Relaxed structures: AlBN2

A uniaxial stress strained AlBN2 along [0001]. Positive strain is tensile. Indices refer to the conventional cell of the ordered crystal (R3m). On the cubic axes of the simpler crystal in which B and Al aren't told apart, [0001] is of the type <111>. The atoms and the rest of the lattice relaxed, so that the only stress is the imposed one.

AlBN2 (R3m), relaxed in PBEsol (VASP):
{"group": "R3m", "cell": {"a": 2.847, "c": 14.014}, "sites": [["Al", "3a", 0, 0, 0.9993], ["B", "3a", 0, 0, 0.5044], ["N", "3a", 0, 0, 0.1335], ["N", "3a", 0, 0, 0.6128]]}

AlBN2 (R3m), -1% uniaxial strain along [0001], relaxed in PBEsol (VASP):
{"group": "R3m", "cell": {"a": 2.852, "c": 13.874}, "sites": [["Al", "3a", 0, 0, 0.9991], ["B", "3a", 0, 0, 0.5042], ["N", "3a", 0, 0, 0.1336], ["N", "3a", 0, 0, 0.6131]]}

AlBN2 (R3m), -0.5% uniaxial strain along [0001], relaxed in PBEsol (VASP):
{"group": "R3m", "cell": {"a": 2.849, "c": 13.944}, "sites": [["Al", "3a", 0, 0, 0.9992], ["B", "3a", 0, 0, 0.5043], ["N", "3a", 0, 0, 0.1335], ["N", "3a", 0, 0, 0.6129]]}

AlBN2 (R3m), +0.5% uniaxial strain along [0001], relaxed in PBEsol (VASP):
{"group": "R3m", "cell": {"a": 2.844, "c": 14.084}, "sites": [["Al", "3a", 0, 0, 0.0006], ["B", "3a", 0, 0, 0.4955], ["N", "3a", 0, 0, 0.3874], ["N", "3a", 0, 0, 0.8665]]}

AlBN2 (R3m), +1% uniaxial strain along [0001], relaxed in PBEsol (VASP):
{"group": "R3m", "cell": {"a": 2.842, "c": 14.154}, "sites": [["Al", "3a", 0, 0, 0.9995], ["B", "3a", 0, 0, 0.5046], ["N", "3a", 0, 0, 0.1335], ["N", "3a", 0, 0, 0.6125]]}

AlBN2 (R3m), +1% uniaxial strain along [0001], relaxed in LDA (Quantum ESPRESSO):
{"group": "R3m", "cell": {"a": 2.822, "c": 14.073}, "sites": [["Al", "3a", 0, 0, 0.9996], ["B", "3a", 0, 0, 0.5045], ["N", "3a", 0, 0, 0.1335], ["N", "3a", 0, 0, 0.6124]]}

AlBN2 (R3m), +1% uniaxial strain along [0001], relaxed in r2SCAN (VASP):
{"group": "R3m", "cell": {"a": 2.849, "c": 14.109}, "sites": [["Al", "3a", 0, 0, 0.9991], ["B", "3a", 0, 0, 0.5048], ["N", "3a", 0, 0, 0.1329], ["N", "3a", 0, 0, 0.6132]]}

AlBN2 (R3m), +1% uniaxial strain along [0001], other dimensions held, relaxed in PBEsol (VASP):
{"group": "R3m", "cell": {"a": 2.847, "c": 14.154}, "sites": [["Al", "3a", 0, 0, 0.9994], ["B", "3a", 0, 0, 0.5046], ["N", "3a", 0, 0, 0.1335], ["N", "3a", 0, 0, 0.6125]]}
